Relaxed structures: Si4C3Ge

Shear strain was applied to Si4C3Ge between [100] and [010]. The strain is the decrease of the right angle between them, in hundredths of a radian. Indices refer to the conventional cell of the ordered crystal (Cm). Only the atoms relaxed in the strained cells.

Si4C3Ge (Cm), relaxed in PBE (GPAW):
{"group": "Cm", "cell": {"a": 12.424, "b": 3.222, "c": 5.821, "beta": 117.46}, "sites": [["C", "2a", 0.1883, 0, 0.8476], ["C", "2a", 0.4266, 0.5, 0.2576], ["C", "2a", 0.4466, 0, 0.785], ["Ge", "2a", 0.1839, 0.5, 0.3463], ["Si", "2a", 0.0013, 0, 0.6676], ["Si", "2a", 0.2514, 0.5, 0.0485], ["Si", "2a", 0.2732, 0, 0.6458], ["Si", "2a", 0.4786, 0, 0.1518]]}

Si4C3Ge (Cm), +1.2% shear strain between [100] and [010], relaxed in PBE (GPAW):
8
Lattice="-0.0194 -3.2218 0 -2.6838 -0.0161 5.165 -3.5184 1.5897 -5.1646" pbc="T T T"
Si -1.877 -1.626 -1.829
Si -5.313 -1.644 -1.717
C -3.473 -1.626 -0.787
Si -3.218 -0.014 0.251
Si -0.682 -1.62 0.784
C -1.603 -0.006 1.331
Ge -4.856 -0.032 1.789
C -2.78 -1.628 4.055

Si4C3Ge (Cm), +2.4% shear strain between [100] and [010], relaxed in PBE (GPAW):
8
Lattice="-0.0387 -3.2218 0 -2.6838 -0.0321 5.165 -3.5087 1.5686 -5.1646" pbc="T T T"
Si -1.886 -1.642 -1.829
Si -5.323 -1.677 -1.717
C -3.482 -1.642 -0.787
Si -3.218 -0.028 0.251
Si -0.692 -1.63 0.784
C -1.604 -0.013 1.331
Ge -4.856 -0.063 1.789
C -2.79 -1.644 4.055

Si4C3Ge (Cm), +3.6% shear strain between [100] and [010], relaxed in PBE (GPAW):
8
Lattice="-0.0581 -3.2218 0 -2.6838 -0.0482 5.165 -3.499 1.5475 -5.1646" pbc="T T T"
Si -1.896 -1.658 -1.83
Si -5.274 1.512 -1.718
C -3.491 -1.657 -0.788
Si -3.218 -0.041 0.251
Si -0.702 -1.639 0.784
C -1.604 -0.019 1.332
Ge -4.856 -0.095 1.788
C -2.8 -1.661 4.056
